Crystal record: MnFe2PtNi2 (P4mm)

The starting structure is that of NiFe (P4/mmm), with 1/3 of the Fe replaced by Mn and 1/3 of the Ni replaced by Pt in one ordered arrangement.

The geometry is from PBEsol (our DFT code, 420 eV cutoff) under symmetry constraints. Values from the machine-learned potential MACE-MPA-0 follow a separate relaxation.

Computing times, on virtual CPUs of a shared AMD EPYC server
Method | k-points | One run
PBEsol (our DFT code) | 13×13×2 | 3.3 min on 2 CPUs
SCAN+rVV10 (VASP) | 13×13×2 | not given
r2SCAN (VASP) | 13×13×2 | not given
MACE-MPA-0 | n/a | under 1 s on 1 CPU
PBEsol+DMFT (w2dynamics) | 14×14×4 | not given
One run is the wall time to compute the 12-atom cell from scratch, at fixed geometry with those k-points, plus any analysis of its bands, orbitals and charges, which differs between methods. DMFT's k-points and times are for primitive cells, which can have fewer atoms, and one run covers its bands and all the iterations of its loop.

The formation energy's elemental references include antiferromagnetic fcc Mn. Bulk MnFe2PtNi2 was computed with one antiparallel order, which can lower its symmetry. At its relaxed geometry under PBEsol, the parallel order ends about 20 meV per magnetic atom higher, and no other order was tried.

The crystal is tetragonal (P4mm). Its 12-atom cell in fractional coordinates:
a, b, c = 2.617, 2.617, 20.917 Å; α, β, γ = 90°, 90°, 90°
Mn 0 0 0.3252
Mn 0 0 0.8252
Fe 0 0 0.0083
Fe 0 0 0.1664
Fe 0 0 0.5083
Fe 0 0 0.6664
Ni 0.5 0.5 0.0873
Ni 0.5 0.5 0.2449
Ni 0.5 0.5 0.5873
Ni 0.5 0.5 0.7449
Pt 0.5 0.5 0.418
Pt 0.5 0.5 0.918

Property | Method and value
Formation energy (eV/atom) | MACE-MPA-0 gives −0.095
Volume per atom (Å³) | MACE-MPA-0 gives 12.72
Bulk modulus (GPa) | MACE-MPA-0 gives 167

Local-orbital PBEsol in the program CP2K has no result, as it didn't converge within the allowed steps. The hybrid HSE06 in our DFT code has no result, as its electronic state failed the program's own checks. Dynamical mean-field theory (PBEsol+DMFT in w2dynamics; U = 6.6 eV and J = 0.82 eV on Fe d; U = 6 eV and J = 0.76 eV on Mn d; U = 8.5 eV and J = 0.93 eV on Ni d) describes the paramagnet at 600 K. Such results depend on U and J. The paramagnet is a bad metal, in which d electrons of Mn and Fe scatter too strongly to form quasiparticles, so it has no mass enhancement. It has unscreened d moments of up to 3.4 μB.

At 0 K, MACE-MPA-0 finds no imaginary vibration at the zone centre.